Relaxed structures from a DFT study of interstitial Si in InSe (R3m)

They can include metastable forms and reference structures, such as a clean host or a free molecule. Learned potentials proposed many of the starting structures, and made any amorphous part.

A periodic cell (In64Se64Si, charge +2), relaxed in r2SCAN+rVV10:
129
Lattice="-16.0767 0 0 -8.0384 -13.9229 0 -8.0384 -4.641 16.8348" pbc="T T T"
In -16.141 -13.913 -0.001
In -6.029 -3.487 0.369
In -14.068 -3.474 2.746
In -24.111 -13.921 2.76
In -20.102 -13.92 2.762
In -16.082 -13.924 2.792
In -12.056 -13.925 2.788
In -22.107 -10.452 2.763
In -18.094 -10.447 2.751
In -14.069 -10.441 2.761
In -10.043 -10.444 2.751
In -20.1 -6.965 2.787
In -16.076 -6.963 2.757
In -12.062 -6.963 2.762
In -8.038 -6.963 2.788
In -18.09 -3.475 2.779
In -10.049 -3.481 2.787
In -6.03 -3.485 3.12
Se -20.097 -11.604 4.033
Se -16.084 -11.596 4.03
Se -12.053 -11.599 4.026
Se -8.042 -11.605 4.031
Se -18.085 -8.13 4.025
Se -14.071 -8.123 4.032
Se -10.052 -8.128 4.028
Se -6.031 -8.13 4.042
Se -16.074 -4.638 4.019
Se -12.067 -4.639 4.026
Se -14.069 -1.163 4.029
Se -10.056 -1.161 4.044
Se -2.005 -1.158 4.043
Se -14.069 -15.003 4.133
Se -20.022 -4.685 4.131
Se -8.114 -4.685 4.137
Se -24.119 -13.918 7.113
Se -20.101 -13.917 7.115
Se -16.09 -13.916 7.129
Se -12.051 -13.916 7.129
Se -22.109 -10.439 7.113
Se -18.115 -10.45 7.085
Se -14.073 -10.445 7.073
Se -10.03 -10.449 7.09
Se -20.105 -6.963 7.13
Se -8.04 -6.965 7.13
Se -16.09 -6.948 7.07
Se -12.054 -6.949 7.069
Se -18.088 -3.465 7.13
Se -10.057 -3.468 7.13
Se -6.034 -3.476 7.134
Se -14.072 -3.45 7.089
In -16.097 -9.28 8.296
In -12.05 -9.28 8.299
In -14.071 -5.782 8.301
In -24.111 -16.229 8.391
In -20.109 -16.229 8.391
In -16.084 -16.235 8.4
In -12.06 -16.235 8.402
In -22.11 -12.758 8.386
In -18.102 -12.752 8.391
In -10.038 -12.754 8.392
In -14.07 -12.748 8.361
In -20.104 -9.288 8.39
In -8.037 -9.29 8.392
In -18.084 -5.797 8.361
In -10.06 -5.8 8.362
In -6.034 -5.799 8.4
In -16.134 -9.302 11.069
In -12.004 -9.304 11.072
In -14.07 -5.733 11.076
In -28.141 -16.238 11.185
In -24.116 -16.227 11.175
In -20.101 -16.226 11.175
In -16.076 -16.239 11.184
In -26.119 -12.759 11.176
In -22.105 -12.754 11.171
In -18.098 -12.758 11.175
In -14.07 -12.837 11.154
In -24.109 -9.281 11.176
In -20.107 -9.28 11.174
In -22.109 -5.788 11.184
In -18.158 -5.754 11.155
In -9.986 -5.757 11.156
Se -18.075 -10.426 12.445
Se -14.07 -10.391 12.388
Se -10.063 -10.429 12.448
Se -16.043 -6.976 12.395
Se -12.1 -6.979 12.397
Se -14.071 -3.489 12.449
Se -24.113 -13.913 12.454
Se -20.1 -13.915 12.457
Se -16.085 -13.913 12.46
Se -12.056 -13.912 12.461
Se -22.108 -10.437 12.458
Se -20.099 -6.961 12.459
Se -8.042 -6.96 12.459
Se -18.083 -3.472 12.46
Se -10.058 -3.472 12.458
Se -6.032 -3.473 12.462
Si -14.075 -8.131 13.973
Se -24.107 -16.263 15.534
Se -20.108 -16.257 15.531
Se -28.135 -16.248 15.529
Se -16.079 -16.247 15.525
Se -26.135 -12.753 15.532
Se -22.107 -12.766 15.534
Se -18.082 -12.754 15.534
Se -14.07 -12.785 15.517
Se -24.13 -9.288 15.526
Se -20.083 -9.287 15.532
Se -22.108 -5.804 15.523
Se -18.101 -5.795 15.518
Se -10.04 -5.796 15.517
Se -12.167 -9.228 15.646
Se -15.975 -9.227 15.651
Se -14.07 -5.924 15.658
In -20.036 -18.549 16.83
In -30.146 -15.11 16.812
In -26.127 -15.089 16.801
In -22.107 -15.082 16.815
In -18.086 -15.09 16.801
In -28.156 -11.67 16.828
In -16.06 -11.67 16.829
In -24.114 -11.607 16.812
In -20.101 -11.607 16.817
In -26.083 -8.081 16.82
In -22.108 -8.121 16.797
In -18.133 -8.077 16.827
In -24.099 -4.634 16.808
In -20.117 -4.636 16.811

A periodic cell (In64Se64Si), relaxed in r2SCAN+rVV10:
129
Lattice="-16.0767 0 0 -8.0384 -13.9229 0 -8.0384 -4.641 16.8348" pbc="T T T"
In -10.043 -10.537 0.019
In -16.087 -0.081 0.027
In -4.022 -0.119 0.057
In -18.082 -10.457 2.745
In -8.052 -6.991 2.747
In -24.117 -13.968 2.806
In -12.058 -13.996 2.828
In -20.092 -13.94 2.756
In -16.074 -13.941 2.757
In -22.094 -10.469 2.759
In -14.073 -10.469 2.758
In -10.041 -10.465 2.797
In -20.091 -6.966 2.772
In -16.081 -6.963 2.773
In -12.04 -6.983 2.753
In -18.086 -3.496 2.775
In -14.058 -3.496 2.753
In -10.046 -3.497 2.753
In -6.041 -3.505 2.759
Se -20.084 -11.621 4.028
Se -16.082 -11.621 4.032
Se -12.062 -11.635 4.026
Se -8.025 -11.627 4.038
Se -18.086 -8.138 4.026
Se -14.056 -8.139 4.012
Se -10.048 -8.14 4.038
Se -6.039 -8.14 4.012
Se -12.051 -4.667 4.02
Se -8.049 -4.678 4.021
Se -16.065 -4.644 4.037
Se -4.029 -4.65 4.039
Se -14.045 -1.189 4.045
Se -10.046 -1.183 4.024
Se -6.062 -1.202 4.063
Se -2 -1.202 4.094
Se -18.096 -10.325 6.977
Se -16.068 -6.894 7.029
Se -24.119 -13.947 7.098
Se -12.077 -13.924 7.145
Se -22.105 -10.489 7.125
Se -14.026 -10.484 7.079
Se -10.037 -10.463 7.099
Se -12.041 -6.977 7.099
Se -8.046 -6.984 7.116
Se -20.105 -6.921 7.065
Se -18.09 -3.47 7.126
Se -6.058 -3.462 7.147
Se -20.05 -13.892 7.173
Se -16.102 -13.902 7.157
Se -10.055 -3.472 7.177
Se -14.028 -3.442 7.155
In -16.049 -9.236 8.221
In -20.11 -9.257 8.328
In -14.052 -5.799 8.343
In -24.116 -16.239 8.417
In -16.093 -16.219 8.431
In -26.11 -12.779 8.39
In -14.082 -12.771 8.419
In -18.046 -12.583 8.366
In -24.104 -9.315 8.382
In -12.037 -9.302 8.37
In -18.088 -5.801 8.363
In -10.045 -5.82 8.397
In -6.035 -5.811 8.364
In -4.021 -2.326 8.408
In -20.077 -16.183 8.452
In -22.137 -12.814 8.463
Si -18.901 -12.079 10.74
In -15.976 -9.21 10.985
In -20.219 -9.076 11.107
In -14.089 -5.887 11.116
In -22.113 -5.825 11.144
In -28.121 -16.256 11.191
In -20.167 -16.347 11.241
In -16.039 -16.328 11.212
In -24.09 -16.177 11.202
In -26.041 -12.799 11.169
In -14.096 -12.785 11.211
In -21.617 -12.668 11.199
In -24.122 -9.332 11.168
In -12.041 -9.33 11.158
In -10.05 -5.86 11.178
In -18.079 -5.777 11.155
Se -18.094 -10.303 12.123
Se -24.011 -13.858 12.392
Se -12.023 -13.919 12.42
Se -10.052 -10.473 12.446
Se -14.11 -10.433 12.409
Se -16.095 -7.003 12.411
Se -12.075 -7.01 12.427
Se -8.03 -6.998 12.433
Se -14.141 -3.637 12.427
Se -18.059 -3.472 12.439
Se -22.075 -10.371 12.469
Se -20.095 -6.851 12.49
Se -22.068 -3.559 12.451
Se -10.044 -3.54 12.46
In -18.151 -13.506 12.679
Se -15.664 -14.248 12.814
Se -20.61 -14.428 12.992
Se -28.134 -16.27 15.527
Se -24.11 -16.27 15.518
Se -26.125 -12.782 15.535
Se -18.095 -12.823 15.527
Se -24.122 -9.305 15.539
Se -20.089 -9.3 15.514
Se -16.091 -9.309 15.508
Se -12.062 -9.307 15.54
Se -22.114 -5.826 15.547
Se -18.081 -5.821 15.537
Se -14.066 -5.84 15.546
Se -20.093 -16.361 15.643
Se -16.078 -16.324 15.592
Se -22.145 -12.779 15.568
Se -14.034 -12.783 15.555
Se -10.054 -5.846 15.558
In -30.133 -15.119 16.812
In -26.118 -15.108 16.793
In -22.119 -15.12 16.814
In -28.109 -11.612 16.829
In -24.148 -11.608 16.833
In -20.147 -11.599 16.795
In -16.036 -11.608 16.787
In -26.128 -8.16 16.823
In -14.078 -8.157 16.805
In -22.107 -8.148 16.802
In -18.087 -8.141 16.805
In -20.096 -4.663 16.806
In -16.069 -4.658 16.807

A periodic cell (In64Se64Si, charge -1, atomic moments summing to 0.6 μB), relaxed in r2SCAN+rVV10:
129
Lattice="-16.0767 0 0 -8.0384 -13.9229 0 -8.0384 -4.641 16.8348" pbc="T T T"
In -12.075 -13.915 0.001
In -14.079 -10.442 0.009
In -8.059 -6.979 -0.001
In -4.035 -6.976 0.003
In -16.085 -6.941 0.004
In -12.083 -6.948 0.005
In -14.089 -3.462 0.02
In -12.068 -0.021 0.033
In -0.03 -0.025 0.047
In -17.973 -10.373 0.143
In -10.183 -10.383 0.141
In -6.043 -10.422 0.05
In -24.125 -13.943 2.824
In -20.115 -13.94 2.81
In -16.09 -13.914 2.784
In -12.073 -13.917 2.791
In -22.114 -10.431 2.825
In -14.079 -10.438 2.795
In -20.107 -6.964 2.795
In -12.077 -6.954 2.789
In -8.055 -6.966 2.79
In -16.086 -6.949 2.789
In -18.1 -3.485 2.782
In -14.084 -3.486 2.797
In -10.066 -3.486 2.774
In -6.045 -3.487 2.768
In -18.043 -10.403 2.9
In -10.116 -10.411 2.901
Se -8.052 -4.638 4.044
Se -4.041 -4.636 4.048
Se -6.046 -1.174 4.04
Se -20.092 -11.607 4.067
Se -16.046 -11.62 4.107
Se -12.115 -11.623 4.112
Se -8.062 -11.604 4.069
Se -18.09 -8.064 4.109
Se -14.083 -8.117 4.063
Se -10.071 -8.068 4.106
Se -6.044 -8.105 4.081
Se -16.096 -4.638 4.066
Se -12.071 -4.639 4.059
Se -14.078 -1.174 4.096
Se -10.049 -1.171 4.055
Se -2.04 -1.172 4.068
Se -12.062 -13.866 7.033
Se -16.073 -13.848 7.014
Se -20.052 -6.987 7.046
Se -8.086 -6.992 7.035
Se -18.032 -3.52 7.04
Se -10.128 -3.525 7.004
Se -24.117 -13.931 7.139
Se -20.096 -13.928 7.13
Se -22.103 -10.442 7.141
Se -18.079 -10.427 7.118
Se -10.056 -10.438 7.118
Se -14.079 -3.482 7.129
Se -14.067 -10.434 7.16
Se -16.074 -6.955 7.163
Se -12.072 -6.96 7.151
Se -6.039 -3.514 7.226
In -16.204 -16.183 8.248
In -28.044 -16.195 8.29
In -22.103 -12.767 8.403
In -18.067 -12.757 8.369
In -14.066 -12.789 8.382
In -10.067 -12.763 8.379
In -20.082 -9.261 8.387
In -16.081 -9.278 8.416
In -12.05 -9.279 8.413
In -8.049 -9.264 8.38
In -22.112 -5.95 8.361
In -18.115 -5.792 8.392
In -14.068 -5.785 8.421
In -10.028 -5.791 8.368
In -16.096 -2.338 8.401
In -12.05 -2.339 8.383
In -16.187 -16.149 11.003
In -28.049 -16.167 11.054
In -22.103 -5.975 11.13
In -24.128 -16.257 11.188
In -20.089 -16.258 11.171
In -26.142 -12.764 11.162
In -22.103 -12.768 11.183
In -18.063 -12.762 11.153
In -14.068 -12.805 11.18
In -24.133 -9.293 11.166
In -20.072 -9.292 11.173
In -16.083 -9.285 11.199
In -12.046 -9.284 11.194
In -18.121 -5.783 11.189
In -14.066 -5.79 11.202
In -10.013 -5.778 11.165
Si -6.06 -3.516 11.708
Se -24.123 -13.922 12.434
Se -20.081 -13.925 12.423
Se -16.098 -13.922 12.44
Se -12.038 -13.916 12.449
Se -14.064 -10.459 12.435
Se -22.104 -10.44 12.428
Se -16.089 -6.953 12.446
Se -12.038 -6.95 12.436
Se -10.039 -3.46 12.427
Se -18.083 -10.464 12.459
Se -10.047 -10.461 12.457
Se -20.072 -7.013 12.477
Se -8.07 -7.014 12.463
Se -18.098 -3.464 12.452
Se -14.067 -3.469 12.462
Se -30.143 -16.862 13.824
Se -24.125 -16.227 15.577
Se -20.112 -16.231 15.577
Se -26.123 -12.766 15.588
Se -22.123 -12.763 15.572
Se -18.122 -12.774 15.586
Se -14.084 -12.781 15.563
Se -24.124 -9.273 15.566
Se -20.128 -9.278 15.567
Se -16.097 -9.3 15.556
Se -12.075 -9.297 15.56
Se -22.128 -5.794 15.591
Se -18.104 -5.8 15.566
Se -14.084 -5.799 15.565
Se -10.066 -5.799 15.57
Se -28.017 -16.184 15.778
Se -16.215 -16.196 15.772
In -24.134 -18.554 16.83
In -18.106 -8.131 16.82
In -14.088 -8.13 16.818
In -10.068 -8.127 16.828

A periodic cell (In64Se64Si, charge -2), relaxed in r2SCAN+rVV10:
129
Lattice="-16.0767 0 0 -8.0384 -13.9229 0 -8.0384 -4.641 16.8348" pbc="T T T"
In -6.059 -10.49 0
In -12.073 -7.016 0.019
In -8.045 -7.014 0.002
In -18.097 -3.529 -0.001
In -16.079 -0.056 0.019
In -4.032 -0.057 0
In -14.114 -3.506 0.107
In -6.016 -3.511 0.064
In -10.055 -10.633 0.206
In -18.092 -10.475 2.749
In -24.114 -13.965 2.8
In -20.109 -13.966 2.77
In -16.069 -13.964 2.755
In -12.065 -13.96 2.781
In -22.12 -10.481 2.788
In -14.059 -10.48 2.782
In -20.101 -6.989 2.766
In -16.082 -6.991 2.776
In -12.07 -6.99 2.796
In -8.031 -6.986 2.779
In -18.087 -3.518 2.779
In -10.047 -3.519 2.764
In -5.978 -3.485 2.823
In -10.053 -10.569 2.949
In -14.132 -3.486 2.862
Se -20.088 -11.637 4.028
Se -16.092 -11.638 4.019
Se -18.095 -8.167 4.03
Se -8.028 -4.661 4.047
Se -10.047 -1.19 4.027
Se -24.06 -11.682 4.136
Se -12.124 -11.684 4.132
Se -14.084 -8.163 4.058
Se -10.046 -8.159 4.056
Se -6.022 -8.158 4.051
Se -20.069 -4.692 4.078
Se -16.124 -4.7 4.1
Se -12.067 -4.66 4.056
Se -14.066 -1.159 4.104
Se -6.035 -1.164 4.079
Se -2.019 -1.2 4.058
Se -20.182 -13.978 6.966
Se -16.003 -13.973 6.97
Se -22.17 -10.495 6.992
Se -14.018 -10.493 7.004
Se -20.095 -6.901 6.998
Se -16.092 -6.907 7.009
Se -24.127 -13.944 7.149
Se -10.058 -10.463 7.112
Se -12.074 -6.978 7.129
Se -8.038 -6.975 7.121
Se -14.086 -3.501 7.109
Se -10.055 -3.488 7.117
Se -6.024 -3.492 7.1
Se -12.062 -13.942 7.152
Se -18.091 -10.453 7.214
Se -18.095 -3.495 7.154
In -18.095 -12.942 8.249
In -20.226 -9.225 8.288
In -15.964 -9.229 8.302
In -16.068 -16.224 8.353
In -22.076 -12.76 8.356
In -14.11 -12.759 8.365
In -10.054 -12.771 8.403
In -24.099 -9.318 8.362
In -12.086 -9.32 8.373
In -18.096 -5.855 8.378
In -22.078 -5.815 8.364
In -14.11 -5.823 8.377
In -10.053 -5.811 8.382
In -16.078 -2.343 8.407
In -12.08 -2.303 8.356
In -4.034 -2.341 8.408
In -18.088 -12.828 10.999
In -20.191 -9.216 11.044
In -20.103 -16.2 11.141
In -16.08 -16.203 11.14
In -24.099 -9.305 11.146
In -15.976 -9.213 11.06
In -22.096 -5.791 11.15
In -28.155 -16.251 11.186
In -24.107 -16.252 11.185
In -26.129 -12.753 11.18
In -22.049 -12.736 11.157
In -14.133 -12.738 11.166
In -12.069 -9.305 11.157
In -18.096 -5.857 11.178
In -14.086 -5.786 11.162
In -10.05 -5.796 11.158
Si -18.084 -10.411 11.731
Se -24.095 -13.91 12.41
Se -20.07 -13.922 12.428
Se -16.112 -13.927 12.433
Se -12.085 -13.911 12.414
Se -22.118 -10.43 12.436
Se -14.05 -10.433 12.447
Se -10.044 -10.432 12.437
Se -12.062 -6.965 12.407
Se -8.038 -6.969 12.403
Se -20.135 -6.944 12.449
Se -18.093 -3.499 12.423
Se -14.046 -3.469 12.441
Se -10.053 -3.467 12.398
Se -6.061 -3.476 12.436
Se -16.053 -6.936 12.453
Se -18.147 -10.702 13.899
Se -18.096 -5.846 15.547
Se -28.158 -16.29 15.561
Se -24.111 -16.282 15.554
Se -20.075 -16.297 15.596
Se -16.113 -16.303 15.6
Se -26.13 -12.796 15.551
Se -22.107 -12.807 15.557
Se -14.08 -12.813 15.556
Se -24.119 -9.308 15.579
Se -16.032 -9.302 15.622
Se -12.067 -9.308 15.565
Se -22.132 -5.862 15.58
Se -14.06 -5.857 15.557
Se -10.051 -5.845 15.571
Se -20.186 -9.293 15.656
Se -18.098 -13 15.783
In -26.135 -15.124 16.805
In -22.093 -15.127 16.828
In -24.114 -11.637 16.823
In -12.073 -11.634 16.814
In -18.098 -8.17 16.819
In -20.113 -4.701 16.818
In -16.074 -4.695 16.804

A periodic cell (In64Se64Si, charge +2), relaxed in r2SCAN+rVV10:
129
Lattice="-16.0767 0 0 -8.0384 -13.9229 0 -8.0384 -4.641 16.8348" pbc="T T T"
In -18.141 -10.494 2.637
In -16.054 -6.878 2.64
In -16.081 -13.989 2.733
In -24.116 -13.911 2.745
In -14.024 -10.457 2.673
In -22.113 -10.444 2.749
In -20.183 -6.902 2.73
In -12.003 -6.916 2.735
In -18.083 -3.462 2.75
In -14.07 -3.459 2.75
In -20.108 -13.916 2.751
In -12.052 -13.913 2.753
In -10.045 -10.442 2.753
In -8.046 -6.945 2.761
In -10.044 -3.477 2.759
In -6.038 -3.469 2.761
Se -20.085 -11.586 4.028
Se -16.088 -11.561 3.973
Se -12.073 -11.586 4.031
Se -8.039 -11.598 4.033
Se -18.038 -8.147 3.957
Se -14.11 -8.126 3.987
Se -10.056 -8.119 4.033
Se -6.031 -8.121 4.033
Se -16.077 -4.647 4.027
Se -12.066 -4.63 4.034
Se -8.04 -4.633 4.042
Se -4.014 -4.627 4.039
Se -10.057 -1.15 4.033
Se -2.008 -1.15 4.03
Se -14.073 -1.149 4.032
Se -6.027 -1.146 4.038
Si -16.197 -9.2 5.521
Se -24.121 -13.923 7.115
Se -20.096 -13.905 7.115
Se -16.077 -13.934 7.104
Se -12.067 -13.917 7.114
Se -22.094 -10.441 7.116
Se -10.069 -10.444 7.114
Se -20.117 -6.955 7.103
Se -12.056 -6.958 7.097
Se -8.048 -6.96 7.109
Se -18.087 -3.499 7.118
Se -14.082 -3.491 7.116
Se -10.055 -3.478 7.11
Se -6.036 -3.481 7.114
Se -17.992 -10.373 7.22
Se -14.16 -10.398 7.218
Se -16.097 -7.087 7.241
In -22.117 -12.761 8.398
In -18.072 -12.823 8.406
In -14.078 -12.813 8.411
In -10.05 -12.765 8.395
In -8.045 -9.278 8.381
In -20.144 -9.236 8.414
In -12.032 -9.248 8.402
In -18.161 -5.786 8.422
In -14.008 -5.782 8.408
In -10.043 -5.79 8.39
In -6.055 -5.791 8.395
In -16.086 -2.315 8.397
In -12.06 -2.317 8.385
In -8.045 -2.337 8.397
In -4.026 -2.323 8.39
In -16.052 -9.312 8.767
In -28.145 -16.241 11.18
In -24.126 -16.232 11.183
In -20.099 -16.238 11.175
In -16.086 -16.244 11.188
In -26.133 -12.756 11.181
In -22.119 -12.756 11.183
In -18.087 -12.757 11.206
In -14.075 -12.763 11.206
In -24.127 -9.265 11.17
In -20.105 -9.27 11.211
In -12.063 -9.273 11.196
In -22.123 -5.793 11.187
In -18.104 -5.8 11.218
In -14.072 -5.797 11.208
In -10.055 -5.79 11.183
In -16.078 -9.284 11.522
Se -20.104 -13.921 12.446
Se -22.122 -10.433 12.446
Se -10.051 -10.434 12.446
Se -14.072 -3.471 12.448
Se -24.125 -13.917 12.456
Se -16.083 -13.924 12.467
Se -12.061 -13.925 12.454
Se -18.163 -10.477 12.549
Se -20.118 -6.954 12.474
Se -12.061 -6.958 12.464
Se -8.052 -6.955 12.454
Se -16.084 -6.881 12.546
Se -18.096 -3.473 12.456
Se -10.06 -3.475 12.457
Se -6.036 -3.476 12.456
Se -13.997 -10.483 12.55
Se -28.162 -16.255 15.492
Se -20.08 -16.25 15.502
Se -24.111 -16.249 15.484
Se -16.082 -16.24 15.515
Se -22.096 -12.757 15.482
Se -18.087 -12.766 15.536
Se -14.076 -12.764 15.54
Se -26.137 -12.749 15.475
Se -20.103 -9.272 15.535
Se -16.08 -9.278 15.536
Se -12.059 -9.268 15.535
Se -24.118 -9.245 15.491
Se -22.11 -5.796 15.517
Se -18.095 -5.797 15.534
Se -14.067 -5.795 15.53
Se -10.053 -5.794 15.522
In -26.138 -15.084 16.695
In -22.095 -15.082 16.727
In -24.113 -11.579 16.697
In -18.084 -15.09 16.799
In -14.075 -15.093 16.795
In -20.103 -11.6 16.774
In -16.084 -11.598 16.807
In -12.051 -11.599 16.764
In -22.113 -8.105 16.795
In -18.091 -8.116 16.804
In -14.071 -8.111 16.804
In -10.043 -8.106 16.796
In -20.109 -4.637 16.796
In -16.078 -4.63 16.773
In -12.054 -4.634 16.799
In -8.04 -4.633 16.79

A periodic cell (In64Se64Si), relaxed in r2SCAN+rVV10:
129
Lattice="-16.0767 0 0 -8.0384 -13.9229 0 -8.0384 -4.641 16.8348" pbc="T T T"
In -12.114 -13.899 0.022
In -6.051 -3.462 0.002
In -2.026 -3.482 0.002
In -20.06 -13.951 2.744
In -22.088 -10.455 2.74
In -18.049 -10.443 2.726
In -14.061 -10.431 2.741
In -10.043 -10.447 2.749
In -8.037 -6.971 2.748
In -10.043 -3.496 2.745
In -24.106 -13.927 2.755
In -16.06 -13.924 2.753
In -12.08 -13.909 2.798
In -20.09 -6.966 2.756
In -16.078 -6.951 2.765
In -12.058 -6.962 2.76
In -18.085 -3.491 2.783
In -14.065 -3.494 2.772
In -6.037 -3.475 2.788
Se -20.054 -11.619 3.972
Se -16.057 -11.603 4.02
Se -12.06 -11.577 4.038
Se -8.027 -11.605 4.019
Se -18.084 -8.132 4.022
Se -14.071 -8.118 4.03
Se -10.048 -8.129 4.023
Se -6.025 -8.135 4.016
Se -8.047 -4.66 4.031
Se -4.025 -4.654 4.04
Se -12.051 -4.647 4.037
Se -14.051 -1.162 4.019
Se -10.02 -1.183 4.026
Se -2.01 -1.158 4.025
Se -16.074 -4.643 4.055
Se -6.038 -1.161 4.068
Se -21.915 -10.588 6.788
Se -24.152 -13.961 7.047
Se -20.007 -13.995 7.029
Se -10.092 -10.489 7.046
Se -16.056 -13.935 7.123
Se -12.059 -13.936 7.129
Se -18.036 -10.454 7.063
Se -14.041 -10.438 7.137
Se -16.084 -6.967 7.122
Se -8.044 -7.006 7.108
Se -18.098 -3.501 7.102
Se -14.069 -3.497 7.103
Se -6.033 -3.477 7.087
Se -20.14 -6.954 7.152
Se -12.043 -6.965 7.171
Se -10.014 -3.542 7.156
In -23.973 -9.514 8.08
In -22.06 -12.816 8.181
In -20.131 -9.33 8.309
In -18.072 -12.753 8.355
In -14.062 -12.764 8.399
In -10.04 -12.775 8.368
In -16.076 -9.292 8.381
In -12.028 -9.291 8.412
In -9.999 -5.86 8.448
In -18.104 -5.812 8.392
In -14.081 -5.803 8.395
In -6.084 -5.781 8.419
In -16.088 -2.337 8.363
In -12.037 -2.347 8.355
In -8.015 -2.33 8.406
In -4.03 -2.347 8.384
Si -22.802 -8.838 10.237
In -22.101 -12.841 10.958
In -20.135 -16.168 11.133
In -19.852 -9.284 11.1
In -28.16 -16.253 11.171
In -16.028 -16.257 11.196
In -24.136 -16.227 11.152
In -18.062 -12.757 11.15
In -14.063 -12.753 11.184
In -26.1 -12.702 11.16
In -16.079 -9.265 11.173
In -12.147 -9.266 11.201
In -22.216 -5.969 11.203
In -18.097 -5.769 11.179
In -14.098 -5.764 11.178
In -10.083 -5.658 11.244
In -24.669 -8.783 11.906
Se -22.126 -10.407 12.007
Se -24.075 -13.878 12.383
Se -16.068 -13.924 12.441
Se -12.027 -13.909 12.414
Se -20.131 -13.847 12.394
Se -20.083 -7.002 12.421
Se -16.092 -6.948 12.45
Se -18.087 -3.456 12.448
Se -14.079 -3.437 12.431
Se -18.15 -17.256 12.452
Se -17.994 -10.486 12.519
Se -14.112 -10.44 12.468
Se -12.087 -6.929 12.452
Se -6.001 -3.503 12.458
Se -10.319 -10.52 12.69
Se -8.161 -6.412 12.919
Se -28.124 -16.253 15.522
Se -16.076 -16.258 15.513
Se -24.104 -16.246 15.507
Se -20.103 -16.246 15.534
Se -26.126 -12.759 15.53
Se -18.096 -12.775 15.528
Se -14.066 -12.775 15.522
Se -22.115 -12.738 15.513
Se -24.126 -9.266 15.537
Se -20.109 -9.292 15.516
Se -16.072 -9.287 15.539
Se -18.076 -5.812 15.515
Se -14.072 -5.801 15.534
Se -12.082 -9.268 15.572
Se -22.084 -5.805 15.564
Se -10.106 -5.784 15.618
In -26.11 -15.087 16.78
In -22.109 -15.065 16.783
In -18.081 -15.098 16.796
In -14.064 -15.1 16.787
In -24.12 -11.598 16.807
In -20.098 -11.605 16.804
In -16.079 -11.616 16.794
In -12.065 -11.609 16.804
In -22.095 -8.129 16.817
In -18.093 -8.131 16.788
In -20.063 -4.644 16.803
In -16.078 -4.637 16.796
In -8.035 -4.638 16.806

A periodic cell (In24Se24Si), relaxed in r2SCAN+rVV10:
49
Lattice="-8.0384 2.3205 -8.4174 -2.0096 -8.1217 -8.4174 -10.048 1.1602 8.4174" pbc="T T T"
In -10.057 -5.744 -14.177
Se -10.088 -3.474 -12.836
Se -11.86 -2.37 -10.021
Se -6.075 -5.783 -9.755
Se -8.049 -2.393 -9.738
Se -10.109 -5.982 -9.429
In -13.806 -1.342 -8.635
In -16.154 -4.599 -8.517
In -12.153 -4.492 -8.486
In -10.04 -1.147 -8.525
In -8.027 -4.666 -8.369
In -14.019 -1.142 -5.808
In -16.109 -4.589 -5.732
In -4.02 -4.573 -5.711
In -12.095 -4.499 -5.691
In -10.082 -1.116 -5.726
In -6.054 -1.082 -5.719
In -8.014 -4.557 -5.603
Se -16.034 -2.26 -4.491
Se -14.016 1.184 -4.453
Se -10.028 1.208 -4.462
Se -5.999 -5.765 -4.408
Se -14.087 -5.701 -4.424
Se -4.087 -2.264 -4.416
Se -8.055 -2.208 -4.411
Se -6.056 1.232 -4.443
Se -10.08 -5.616 -4.339
Se -12.034 -2.206 -4.345
Se -12.082 -4.542 -1.388
Se -5.975 -1.232 -1.351
Se -14.132 -1.133 -1.405
Se -2.001 -1.132 -1.368
Se -16.124 2.336 -1.39
Se -12.124 2.415 -1.368
Se -8.045 -4.602 -1.348
Se -9.96 -0.852 -0.981
In -12.073 -6.89 -0.124
In -14.109 -3.435 -0.089
In -16.121 0.018 -0.091
In -4.038 -0.005 -0.097
In -10.071 -3.5 -0.006
In -12.294 0.144 -0.002
Si -9.313 0.889 0.616
In -7.733 -1.575 0.669
In -3.993 0.061 2.686
In -10.07 -3.457 2.752
In -12.118 0.091 2.76
In -8.094 0.137 2.958
Se -10.146 -1.14 4.029

A periodic cell (In24Se24Si, charge -2), relaxed in r2SCAN+rVV10:
49
Lattice="-8.0384 2.3205 -8.4174 -2.0096 -8.1217 -8.4174 -10.048 1.1602 8.4174" pbc="T T T"
In -10.134 -5.834 -13.966
Se -9.961 -3.514 -12.668
Se -10.237 -6.051 -10.14
Se -5.957 -5.839 -9.712
Se -12.028 -2.347 -9.712
Se -8.009 -2.334 -9.705
In -8.237 -4.894 -8.829
In -16.022 -4.701 -8.396
In -11.797 -4.652 -8.381
In -14.028 -1.219 -8.439
In -10.027 -1.16 -8.419
In -4.041 -4.649 -8.28
In -6.066 -1.258 -8.252
In -8.008 2.305 -8.335
Si -9.557 -4.257 -6.696
In -6.959 -3.838 -6.087
In -9.915 -1.525 -5.675
In -13.997 -1.111 -5.662
In -12.511 -4.728 -5.635
In -16.07 -4.605 -5.609
In -18.07 -1.177 -5.599
In -3.956 -4.698 -5.51
In -5.961 -0.933 -5.484
Se -10.035 -5.68 -4.877
Se -10.163 1.022 -4.494
Se -12.088 -2.368 -4.371
Se -15.993 -2.258 -4.372
Se -14.135 1.229 -4.448
Se -6.021 -5.819 -4.324
Se -3.978 -2.322 -4.319
Se -6.019 1.388 -4.234
Se -14.322 -5.921 -4.104
Se -7.89 -2.015 -4.078
Se -10.166 -1.274 -1.295
Se -5.932 -1.223 -1.306
Se -1.949 -1.143 -1.257
Se -12.072 -4.689 -1.237
Se -8.053 -4.681 -1.24
Se -16.07 2.287 -1.193
Se -12 2.321 -1.248
Se -14.079 -1.17 -1.145
In -8.063 -0.078 -0.231
In -10.077 -3.546 0.034
In -12.046 0.043 0.04
In -3.981 -0.025 0.011
In -8.071 -0.013 2.555
In -12.065 0.028 2.827
In -4.031 0.06 2.773
Se -9.989 -1.126 4.008
